Relaxed structures: Mo2Rh5Co

One point defect at a time was put into Mo2Rh5Co: Mo-on-Rh antisite (site 2 of 3); N interstitial. The perfect cell has 32 atoms. Its lattice was held, and the atoms relaxed.

A neutral Mo-on-Rh antisite (site 2 of 3) in Mo2Rh5Co (Amm2), 32-atom cell, spin-polarized, relaxed in PBEsol:
32
Lattice="-4.2739 -5.3815 0 4.2739 -5.3815 0 0 0 9.3276" pbc="T T T"
Co 0 -8.079 0.011
Mo 0 -5.368 0.008
Co 0 -2.698 0.025
Mo -2.136 -2.695 1.514
Mo 2.136 -2.695 1.514
Rh -2.137 -5.385 1.574
Rh 2.137 -5.385 1.574
Rh 0 -9.414 2.324
Rh 0 -6.73 2.32
Rh 0 -4.044 2.333
Rh 0 -1.349 2.33
Rh -2.133 -6.699 3.912
Rh 2.133 -6.699 3.912
Rh -2.139 -4.06 3.909
Rh 2.139 -4.06 3.909
Co 0 -10.761 4.668
Mo 0 -8.071 4.663
Co 0 -5.381 4.671
Mo 0 -2.677 4.677
Rh -2.132 -8.067 6.228
Rh 2.132 -8.067 6.228
Mo -2.149 -5.376 6.174
Mo 2.149 -5.376 6.174
Rh 0 -9.416 6.992
Rh 0 -6.732 6.997
Rh 0 -4.043 7.001
Mo 0 -1.346 6.997
Rh -2.128 -6.754 8.579
Rh 2.128 -6.754 8.579
Rh -2.138 -4.01 8.58
Rh 2.138 -4.01 8.58
Mo 0 -0.007 9.323

A neutral N interstitial in Mo2Rh5Co (Amm2), 32-atom cell, spin-polarized, relaxed in PBEsol:
33
Lattice="-4.2739 -5.3815 0 4.2739 -5.3815 0 0 0 9.3276" pbc="T T T"
N -0.853 -6.807 0.668
Rh -2.144 -5.313 1.545
Mo -2.079 -2.675 1.497
Mo 2.133 -2.721 1.539
Rh 2.169 -5.339 1.554
Rh 0.038 -9.409 2.345
Rh 0.016 -4.003 2.34
Rh 0.016 -1.316 2.308
Rh 0.077 -6.694 2.451
Rh -2.139 -6.651 3.913
Rh 2.187 -6.642 3.916
Rh -2.116 -4.017 3.891
Rh 2.164 -4.015 3.897
Mo 0.025 -8.025 4.649
Mo 0.026 -2.644 4.634
Co 0.028 -10.706 4.666
Co 0.024 -5.336 4.665
Rh -2.108 -8.025 6.204
Rh 2.157 -8.032 6.201
Mo -2.114 -5.339 6.163
Mo 2.166 -5.34 6.167
Rh 0.038 -3.981 6.95
Rh 0.009 -1.31 6.936
Rh 0.033 -9.38 6.969
Rh 0.036 -6.682 6.953
Rh -2.198 -6.662 8.492
Rh -2.096 -3.935 8.515
Rh 2.158 -3.947 8.525
Rh 2.179 -6.693 8.555
Mo -0.004 -10.682 9.3
Co 0.108 -8.167 9.281
Mo 0.051 -5.212 9.254
Co 0.013 -2.653 9.326
